Relaxed structures: MnBi2Se4

Biaxial strain was applied to MnBi2Se4 in the (001) plane. Positive strain is tensile. Indices refer to the conventional cell of the ordered crystal (C2/m). The atoms and the rest of the lattice relaxed, so that the only stress is the imposed one.

MnBi2Se4 (C2/m), spin-polarized, relaxed in PBEsol (GPAW):
{"group": "C2/m", "cell": {"a": 13.059, "b": 4.021, "c": 15.036, "beta": 115.46}, "sites": [["Bi", "4i", 0.1523, 0.5, 0.8574], ["Bi", "4i", 0.2163, 0, 0.3699], ["Mn", "2a", 0, 0, 0], ["Mn", "2c", 0, 0, 0.5], ["Se", "4i", 0.0141, 0, 0.1735], ["Se", "4i", 0.0954, 0.5, 0.4418], ["Se", "4i", 0.1554, 0.5, 0.0438], ["Se", "4i", 0.1631, 0, 0.6792]]}

MnBi2Se4 (C2/m), -0.5% biaxial strain in the (001) plane, spin-polarized, relaxed in PBEsol (GPAW):
{"group": "C2/m", "cell": {"a": 12.994, "b": 4.001, "c": 15.089, "beta": 115.26}, "sites": [["Bi", "4i", 0.1523, 0.5, 0.8572], ["Bi", "4i", 0.2162, 0, 0.3696], ["Mn", "2a", 0, 0, 0], ["Mn", "2c", 0, 0, 0.5], ["Se", "4i", 0.0152, 0, 0.1735], ["Se", "4i", 0.0958, 0.5, 0.4426], ["Se", "4i", 0.155, 0.5, 0.0431], ["Se", "4i", 0.1623, 0, 0.6795]]}

MnBi2Se4 (C2/m), -1% biaxial strain in the (001) plane, spin-polarized, relaxed in PBEsol (GPAW):
{"group": "C2/m", "cell": {"a": 12.929, "b": 3.981, "c": 15.145, "beta": 115.06}, "sites": [["Bi", "4i", 0.1522, 0.5, 0.857], ["Bi", "4i", 0.2161, 0, 0.3692], ["Mn", "2a", 0, 0, 0], ["Mn", "2c", 0, 0, 0.5], ["Se", "4i", 0.0163, 0, 0.1734], ["Se", "4i", 0.0964, 0.5, 0.4436], ["Se", "4i", 0.1547, 0.5, 0.0423], ["Se", "4i", 0.1614, 0, 0.6798]]}

MnBi2Se4 (C2/m), -1.5% biaxial strain in the (001) plane, spin-polarized, relaxed in PBEsol (GPAW):
{"group": "C2/m", "cell": {"a": 12.863, "b": 3.961, "c": 15.207, "beta": 114.84}, "sites": [["Bi", "4i", 0.1522, 0.5, 0.8569], ["Bi", "4i", 0.2159, 0, 0.3687], ["Mn", "2a", 0, 0, 0], ["Mn", "2c", 0, 0, 0.5], ["Se", "4i", 0.0175, 0, 0.1733], ["Se", "4i", 0.0973, 0.5, 0.4448], ["Se", "4i", 0.1544, 0.5, 0.0415], ["Se", "4i", 0.1604, 0, 0.68]]}

MnBi2Se4 (C2/m), -1.5% biaxial strain in the (001) plane, other dimensions held, spin-polarized, relaxed in PBEsol (GPAW):
{"group": "C2/m", "cell": {"a": 12.863, "b": 3.961, "c": 14.997, "beta": 115.13}, "sites": [["Bi", "4i", 0.1528, 0.5, 0.8552], ["Bi", "4i", 0.2152, 0, 0.3689], ["Mn", "2a", 0, 0, 0], ["Mn", "2c", 0, 0, 0.5], ["Se", "4i", 0.0169, 0, 0.1741], ["Se", "4i", 0.0945, 0.5, 0.4416], ["Se", "4i", 0.1547, 0.5, 0.0426], ["Se", "4i", 0.1616, 0, 0.6808]]}
